Relaxed structures: SnS

Films of SnS with (001) faces were cut to different thicknesses. Each has the bulk's composition, and bare surfaces. The in-plane lattice was held at the bulk's, and all atoms relaxed.

SnS (P212121), relaxed in PBEsol:
{"group": "P2_12_12_1", "cell": {"a": 5.848, "b": 5.922, "c": 11.111}, "sites": [["S", "4a", 0.148, 0.4107, 0.9583], ["S", "4a", 0.1701, 0.1293, 0.256], ["Sn", "4a", 0.2054, 0.9935, 0.0226], ["Sn", "4a", 0.2334, 0.4401, 0.7229]]}

The (001) surface of SnS (P212121), 8.3 Å film, relaxed in PBEsol:
12
Lattice="5.848 0 0 0 5.9219 0 0 0 19.4832" pbc="T T F"
S 4.949 3.481 6.583
Sn 1.56 2.933 6.999
Sn 4.625 5.864 7.292
S 2.006 5.427 7.479
Sn 4.238 2.631 9.357
S 0.968 2.231 9.609
S 4.88 5.192 9.874
Sn 1.61 5.592 10.126
S 3.842 2.467 12.005
Sn 1.223 2.903 12.191
Sn 4.288 5.894 12.484
S 0.899 0.52 12.901

The (001) surface of SnS (P212121), 13.9 Å film, relaxed in PBEsol:
20
Lattice="5.848 0 0 0 5.9219 0 0 0 25.0391" pbc="T T F"
Sn 1.577 2.418 6.839
Sn 4.519 5.152 6.922
S 4.748 2.462 7.044
S 1.793 5.031 7.124
S 1.893 2.025 9.423
S 4.739 5.38 9.493
Sn 4.581 2.202 9.658
Sn 1.561 5.291 9.747
Sn 1.104 2.857 12.003
S 0.658 0.401 12.505
S 3.582 2.56 12.535
Sn 4.028 0.104 13.036
Sn 4.485 3.592 15.292
Sn 1.657 0.759 15.381
S 1.815 3.503 15.546
S 4.817 0.936 15.616
S 4.717 3.852 17.915
S 1.824 0.499 17.995
Sn 1.595 3.731 18.117
Sn 4.501 0.543 18.2

The (001) surface of SnS (P212121), 19.4 Å film, relaxed in PBEsol:
28
Lattice="5.848 0 0 0 5.9219 0 0 0 30.595" pbc="T T F"
Sn 2.275 2.625 6.843
Sn 5.207 5.379 6.937
S 5.408 2.698 6.995
S 2.481 5.264 7.16
S 2.522 2.294 9.41
S 5.422 5.6 9.519
Sn 5.234 2.474 9.596
Sn 2.27 5.548 9.749
Sn 1.635 3.194 12.246
S 4.194 2.812 12.422
S 1.267 0.673 12.705
Sn 4.472 0.301 12.792
S 1.642 3.823 15.112
Sn 4.34 3.57 15.17
Sn 1.508 0.609 15.425
S 4.206 0.862 15.483
Sn 1.376 3.262 17.803
S 4.581 3.634 17.89
S 1.654 5.773 18.173
Sn 4.213 0.233 18.349
Sn 3.578 2.587 20.846
Sn 0.613 5.435 20.999
S 0.426 2.639 21.076
S 3.326 5.255 21.185
S 3.367 2.303 23.435
S 0.44 5.658 23.6
Sn 0.641 2.418 23.658
Sn 3.573 5.586 23.752
